Relaxed structures: InBP2

In InBP2, every In atom was replaced by Al, Ga or Sb. Each began in the structure of InBP2, and the atoms and the lattice relaxed within its symmetry.

SbBP2 (P-4m2), unstable to distortion according to a learned potential, relaxed in PBE (VASP):
{"group": "P-4m2", "cell": {"a": 3.129, "c": 7.463}, "sites": [["B", "1a", 0, 0, 0], ["P", "2g", 0, 0.5, 0.8471], ["Sb", "1c", 0.5, 0.5, 0.5]]}

SbBP2 (P-4m2), unstable to distortion according to a learned potential, relaxed in LDA (GPAW):
{"group": "P-4m2", "cell": {"a": 3.075, "c": 7.323}, "sites": [["B", "1a", 0, 0, 0], ["P", "2g", 0, 0.5, 0.845], ["Sb", "1c", 0.5, 0.5, 0.5]]}

SbBP2 (P-4m2), unstable to distortion according to a learned potential, relaxed in r2SCAN (GPAW):
{"group": "P-4m2", "cell": {"a": 3.116, "c": 7.455}, "sites": [["B", "1a", 0, 0, 0], ["P", "2g", 0, 0.5, 0.8469], ["Sb", "1c", 0.5, 0.5, 0.5]]}

GaBP2 (P-4m2), held on the lattice of InBP2, relaxed in PBE (VASP):
{"group": "P-4m2", "cell": {"a": 3.593, "c": 5.6}, "sites": [["B", "1a", 0, 0, 0], ["Ga", "1c", 0.5, 0.5, 0.5], ["P", "2g", 0, 0.5, 0.7911]]}

GaBP2 (P-4m2), held on the lattice of InBP2, relaxed in LDA (GPAW):
{"group": "P-4m2", "cell": {"a": 3.528, "c": 5.492}, "sites": [["B", "1a", 0, 0, 0], ["Ga", "1c", 0.5, 0.5, 0.5], ["P", "2g", 0, 0.5, 0.7923]]}

GaBP2 (P-4m2), held on the lattice of InBP2, relaxed in r2SCAN (GPAW):
{"group": "P-4m2", "cell": {"a": 3.583, "c": 5.561}, "sites": [["B", "1a", 0, 0, 0], ["Ga", "1c", 0.5, 0.5, 0.5], ["P", "2g", 0, 0.5, 0.7897]]}
